Relaxed structures: KYIn2I6

In KYIn2I6, one I atom in 18 (2-fold site) was replaced by S or Br. All runs used one cell of 30 atoms, in which the atoms and the lattice relaxed.

S substituting for I (2-fold site) in KYIn2I6 (R3), 1 in 18, spin-polarized, relaxed in HSE06:
30
Lattice="4.1319 6.9615 -0.1041 8.7028 -0.259 -0.1244 0.3296 0.1162 -22.5875" pbc="T T T"
K 9.008 -0.091 -22.56
In 4.699 2.42 -21.922
I 11.326 4.732 -20.478
I 7.359 6.649 -20.408
I 7.807 2.327 -20.25
Y 8.887 4.683 -18.682
In 4.518 7.008 -18.238
I 10.145 6.78 -16.895
I 10.229 2.662 -16.793
I 6.594 4.696 -16.72
K 4.555 2.518 -15.011
In 9.302 4.576 -14.185
I 7.372 1.659 -12.986
I 2.679 0.208 -12.741
S 3.322 4.593 -12.682
Y 4.125 6.727 -11.374
In 3.746 2.7 -11.102
I 10.576 6.803 -9.476
I 1.397 2.017 -9.371
I 5.336 4.75 -9.288
K 8.558 4.474 -7.854
In 12.823 6.642 -6.929
I 6.762 2.414 -5.485
I 2.651 4.161 -5.427
I 7.457 6.834 -5.414
Y 4.305 2.251 -3.728
In 8.592 4.392 -3.298
I 5.406 4.474 -1.994
I 5.714 0.339 -1.809
I 1.96 2.128 -1.804

S substituting for I (2-fold site) in KYIn2I6 (R3), 1 in 18, spin-polarized, relaxed in PBEsol:
30
Lattice="4.0626 6.818 -0.081 8.3185 -0.1109 -0.0977 0.2523 0.0878 -22.1862" pbc="T T T"
K 8.541 0.038 -21.923
In 4.46 2.389 -21.723
I 10.944 4.488 -19.962
I 7.261 6.697 -19.929
I 7.208 2.449 -19.745
Y 8.539 4.63 -18.184
In 4.418 6.832 -18.033
I 10.012 6.536 -16.356
I 9.544 2.481 -16.286
I 6.298 4.913 -16.218
K 4.337 2.504 -14.87
In 8.991 4.562 -13.756
I 2.515 0.196 -12.638
I 6.918 1.894 -12.618
S 3.295 4.461 -12.438
Y 4.029 6.576 -11.115
In 3.974 2.451 -10.981
I 5.966 0.181 -9.216
I 1.543 1.781 -9.152
I 5.016 4.589 -8.987
K 8.275 4.43 -7.88
In 8.28 -0.068 -6.738
I 6.504 2.53 -5.469
I 10.805 4.09 -5.456
I 7.18 6.761 -5.417
Y 4.092 2.264 -3.726
In 8.227 4.424 -3.28
I 5.109 4.495 -1.99
I 5.591 0.371 -1.914
I 1.77 2.027 -1.831

S substituting for I (2-fold site) in KYIn2I6 (R3), 1 in 18, spin-polarized, relaxed in r2SCAN:
30
Lattice="4.1153 6.8691 -0.0995 8.6652 -0.2542 -0.1298 0.3448 0.0932 -22.3678" pbc="T T T"
K 8.99 -0.115 -22.255
In 4.697 2.407 -21.759
I 11.257 4.564 -20.288
I 7.391 6.608 -20.209
I 7.69 2.277 -20.029
Y 8.843 4.598 -18.458
In 4.512 6.87 -18.101
I 10.203 6.654 -16.674
I 10.096 2.526 -16.541
I 6.546 4.691 -16.496
K 4.513 2.455 -14.915
In 9.337 4.515 -13.944
I 7.266 1.702 -12.817
I 2.631 0.208 -12.725
S 3.353 4.523 -12.585
Y 12.786 6.405 -11.379
In 3.871 2.589 -11.048
I 1.512 1.97 -9.273
I 6.409 -0.115 -9.249
I 5.314 4.649 -9.171
K 8.535 4.367 -7.842
In 12.778 6.555 -6.82
I 6.744 2.396 -5.48
I 2.586 4.107 -5.415
I 7.471 6.701 -5.418
Y 4.285 2.22 -3.72
In 8.541 4.325 -3.255
I 5.339 4.511 -2.044
I 5.757 0.341 -1.802
I 1.935 2.036 -1.804

Br substituting for I (2-fold site) in KYIn2I6 (R3), 1 in 18, relaxed in HSE06:
30
Lattice="4.3467 7.3877 -0.0348 8.6646 0.0166 -0.0104 0.0278 0.0879 -22.2696" pbc="T T T"
In 4.366 2.564 -21.469
I 11.206 5.386 -20.072
I 7.692 2.714 -19.996
I 7.13 7.053 -20.028
Y 8.716 5.067 -18.396
In 8.685 0.113 -17.871
I 10.049 3.027 -16.559
I 9.833 7.185 -16.505
I 6.373 4.957 -16.437
K 4.338 2.679 -14.761
In 8.789 5.015 -14.042
I 2.504 0.318 -12.704
I 7.146 2.04 -12.659
Br 3.466 5.152 -12.564
Y 4.332 7.317 -11.102
In 4.335 2.44 -10.536
I 9.808 2.075 -9.166
I 5.622 5.335 -9.153
I 10.601 7.299 -9.199
K 8.675 4.922 -7.512
In 4.347 7.384 -6.702
I 3.315 0.142 -5.207
I 6.824 2.787 -5.248
I 2.77 4.485 -5.212
Y 4.326 2.477 -3.579
In 8.65 4.927 -3.115
I 5.607 0.447 -1.689
I 1.949 2.398 -1.66
I 5.473 4.583 -1.692
K 8.65 0.056 -0.023

Br substituting for I (2-fold site) in KYIn2I6 (R3), 1 in 18, relaxed in PBEsol:
30
Lattice="4.2579 7.1928 -0.0264 8.4716 0.0255 -0.0165 0.0434 0.054 -21.6371" pbc="T T T"
In 4.295 2.47 -20.832
I 11.002 5.163 -19.526
I 7.02 6.91 -19.473
I 7.463 2.617 -19.437
Y 8.541 4.915 -17.85
In 12.763 7.26 -17.474
I 9.764 2.824 -16.041
I 9.757 6.962 -15.985
I 6.228 4.922 -15.905
K 4.252 2.593 -14.36
In 8.655 4.85 -13.595
I 2.472 0.234 -12.385
I 7.033 2.049 -12.334
Br 3.315 4.986 -12.219
Y 4.248 7.112 -10.769
In 4.231 2.372 -10.352
I 1.249 1.975 -8.865
I 10.347 7.227 -8.892
I 5.425 5.085 -8.842
K 8.493 4.793 -7.324
In 4.264 7.183 -6.483
I 3.177 0.137 -5.088
I 6.707 2.658 -5.128
I 2.743 4.431 -5.084
Y 4.238 2.412 -3.462
In 8.462 4.791 -3.114
I 5.403 0.338 -1.594
I 1.88 2.447 -1.565
I 5.479 4.446 -1.602
K 8.456 0.068 -0.042

Br substituting for I (2-fold site) in KYIn2I6 (R3), 1 in 18, relaxed in r2SCAN:
30
Lattice="4.3602 7.3416 -0.0228 8.672 0.028 -0.0081 0.0226 0.0564 -21.8422" pbc="T T T"
In 4.369 2.517 -20.99
I 11.209 5.348 -19.725
I 7.11 6.987 -19.671
I 7.702 2.664 -19.637
Y 8.726 5.021 -18.035
In 8.683 0.091 -17.515
I 10.07 2.963 -16.214
I 9.856 7.152 -16.157
I 6.387 4.907 -16.065
K 4.333 2.655 -14.46
In 8.827 4.964 -13.703
I 2.496 0.299 -12.513
I 7.147 2.03 -12.461
Br 3.474 5.099 -12.356
Y 4.347 7.261 -10.884
In 4.335 2.414 -10.349
I 9.848 2.075 -8.965
I 10.612 7.272 -8.979
I 5.623 5.25 -8.943
K 8.681 4.894 -7.372
In 4.362 7.328 -6.51
I 6.823 2.777 -5.195
I 3.318 0.131 -5.145
I 2.755 4.457 -5.149
Y 4.334 2.464 -3.508
In 8.659 4.895 -3.051
I 5.608 0.41 -1.628
I 1.954 2.4 -1.58
I 5.508 4.57 -1.63
K 8.653 0.071 -0.031
